Relaxed structures: Ge2SeTe

Superlattices of Ge2SeTe and Ge2STe were built with (001) interfaces. Each has n planes of Se and then n of S, and n was varied. Indices refer to the conventional cell of the ordered crystal (Pm). On the hexagonal axes of the simpler crystal in which Se and Te aren't told apart, (001) is of the type {0001}. Each stands free: its atoms and lattice relaxed, so the two kinds of layer share one in-plane lattice. The two pure crystals are given unstrained, in the same structure.

Ge4SeSTe2 (Pm), 1 + 1 superlattice, relaxed in r2SCAN+rVV10 (VASP):
{"group": "Pm", "cell": {"a": 6.646, "b": 3.916, "c": 8.34, "beta": 103.99}, "sites": [["Ge", "1a", 0.01, 0, 0.9954], ["Ge", "1a", 0.1962, 0, 0.5144], ["Ge", "1b", 0.4867, 0.5, 0.9891], ["Ge", "1b", 0.6561, 0.5, 0.5233], ["S", "1a", 0.3729, 0, 0.131], ["Se", "1a", 0.5678, 0, 0.7001], ["Te", "1b", 0.065, 0.5, 0.6997], ["Te", "1b", 0.8918, 0.5, 0.1868]]}

Ge4SeSTe2 (Pm), 1 + 1 superlattice, relaxed in rev-vdW-DF2 (VASP):
{"group": "Pm", "cell": {"a": 6.73, "b": 3.957, "c": 8.18, "beta": 104.46}, "sites": [["Ge", "1a", 0.01, 0, 0.9936], ["Ge", "1a", 0.1945, 0, 0.5073], ["Ge", "1b", 0.4854, 0.5, 0.9888], ["Ge", "1b", 0.6551, 0.5, 0.5181], ["S", "1a", 0.3737, 0, 0.1368], ["Se", "1a", 0.5693, 0, 0.7026], ["Te", "1b", 0.0658, 0.5, 0.7006], ["Te", "1b", 0.8927, 0.5, 0.192]]}

Ge4SeSTe2 (Pm), 2 + 2 superlattice, relaxed in r2SCAN+rVV10 (VASP):
{"group": "Pm", "cell": {"a": 6.628, "b": 3.917, "c": 16.427, "beta": 99.02}, "sites": [["Ge", "1a", 0.0019, 0, 0.0008], ["Ge", "1a", 0.4358, 0, 0.2437], ["Ge", "1a", 0.5123, 0, 0.5039], ["Ge", "1a", 0.9449, 0, 0.7387], ["Ge", "1b", 0.3838, 0.5, 0.7345], ["Ge", "1b", 0.5003, 0.5, 0.0065], ["Ge", "1b", 0.896, 0.5, 0.2412], ["Ge", "1b", 0.9974, 0.5, 0.509], ["S", "1a", 0.2187, 0, 0.6546], ["S", "1a", 0.8113, 0, 0.4383], ["Se", "1a", 0.3074, 0, 0.9257], ["Se", "1a", 0.7191, 0, 0.1532], ["Te", "1b", 0.214, 0.5, 0.1508], ["Te", "1b", 0.3012, 0.5, 0.4074], ["Te", "1b", 0.7139, 0.5, 0.6476], ["Te", "1b", 0.7952, 0.5, 0.9044]]}

Ge4SeSTe2 (Pm), 2 + 2 superlattice, relaxed in rev-vdW-DF2 (VASP):
{"group": "Pm", "cell": {"a": 6.717, "b": 3.959, "c": 16.053, "beta": 99.46}, "sites": [["Ge", "1a", 0.0031, 0, 0.0024], ["Ge", "1a", 0.4397, 0, 0.2468], ["Ge", "1a", 0.5129, 0, 0.5047], ["Ge", "1a", 0.9476, 0, 0.7428], ["Ge", "1b", 0.3842, 0.5, 0.7371], ["Ge", "1b", 0.4997, 0.5, 0.0072], ["Ge", "1b", 0.8987, 0.5, 0.2429], ["Ge", "1b", 0.9949, 0.5, 0.5095], ["S", "1a", 0.2179, 0, 0.6533], ["S", "1a", 0.8083, 0, 0.4352], ["Se", "1a", 0.3055, 0, 0.9227], ["Se", "1a", 0.7203, 0, 0.1508], ["Te", "1b", 0.2155, 0.5, 0.1498], ["Te", "1b", 0.2978, 0.5, 0.4048], ["Te", "1b", 0.7138, 0.5, 0.648], ["Te", "1b", 0.7934, 0.5, 0.9023]]}

Ge2STe (Pm), relaxed in r2SCAN+rVV10 (VASP) (doubtful: two programs disagree under rev-vdW-DF2):
{"group": "Pm", "cell": {"a": 6.508, "b": 3.881, "c": 8.357, "beta": 103.07}, "sites": [["Ge", "1a", 0.7928, 0, 0.4816], ["Ge", "1a", 0.9949, 0, 0.0024], ["Ge", "1b", 0.3503, 0.5, 0.4726], ["Ge", "1b", 0.5088, 0.5, 0.0156], ["S", "1a", 0.4357, 0, 0.3112], ["S", "1a", 0.6279, 0, 0.8731], ["Te", "1b", 0.1085, 0.5, 0.8062], ["Te", "1b", 0.9346, 0.5, 0.2974]]}

Ge2STe (Pm), relaxed in rev-vdW-DF2 (VASP) (doubtful: two programs disagree under rev-vdW-DF2):
{"group": "Pm", "cell": {"a": 6.596, "b": 3.925, "c": 8.175, "beta": 103.44}, "sites": [["Ge", "1a", 0.7919, 0, 0.4886], ["Ge", "1a", 0.9946, 0, 0.005], ["Ge", "1b", 0.3512, 0.5, 0.4756], ["Ge", "1b", 0.5115, 0.5, 0.0171], ["S", "1a", 0.4335, 0, 0.3064], ["S", "1a", 0.6277, 0, 0.8678], ["Te", "1b", 0.1093, 0.5, 0.8021], ["Te", "1b", 0.9337, 0.5, 0.2974]]}
